Tetragonal CeAg2Ga2 from first principles

CeAg2Ga2 was derived from CeIr2Si2 (I4/mmm) by replacing Si by Ga, then replacing Ir by Ag.

How was it computed?
We optimised the atoms and lattice with plane-wave PBEsol in VASP, keeping the symmetry. We then ran SCAN (VASP) on the result. For comparison we relaxed it with the machine-learned potential PET-OMat-S.

Computing times, on virtual CPUs of a shared server
Method | k-points | One run
PBEsol (VASP) | 10×10×10 | 79 s on 6 CPUs
SCAN (VASP) | 10×10×10 | 30 min on 8 CPUs
PET-OMat-S | n/a | under 1 s on 1 CPU
One run is the wall time to compute the 5-atom cell from scratch, at fixed geometry with those k-points, plus any analysis of its bands, orbitals and charges, which differs between methods.

The density of states is a broadened average over interpolated bands, and can be 20% or more from the value at the Fermi level itself. The orbitals' densities at the program's own Fermi level add up to more than the PBEsol density of states. Two such values in three are over 10% too low, and some by half. The spins were started parallel, and another order may lie lower.

Where are the atoms?
The crystal is tetragonal (I4/mmm). Its primitive cell in JSON:
{"lattice_angstrom": [[-4.301, 0.0, 0.0], [0.0, 4.301, 0.0], [2.1505, -2.1505, -5.2906]], "species": ["Ga", "Ga", "Ce", "Ag", "Ag"], "fractional": [[0.3868, 0.3868, 0.7736], [0.6132, 0.6132, 0.2264], [0.0, 0.0, 0.0], [0.25, 0.75, 0.5], [0.75, 0.25, 0.5]]}

What does the calculation predict?
Property | PBEsol | PET-OMat-S | SCAN
Formation energy (eV/atom) | −0.334 | −0.332 | n/a
Spin moment per atom (μB) | 0.12 | n/a | 0.19
Volume per atom (Å³) | 19.57 | 20.91 | n/a
Bulk modulus (GPa) | n/a | 60 | n/a
Density of states at E_F (states/eV per atom) | 1.66 | n/a | 0.74

It has no band gap in PBEsol, and the states at the Fermi level are mainly Ce f.

What is known of its stability?
At 0 K, PET-OMat-S finds no imaginary vibration in a supercell of 40 atoms.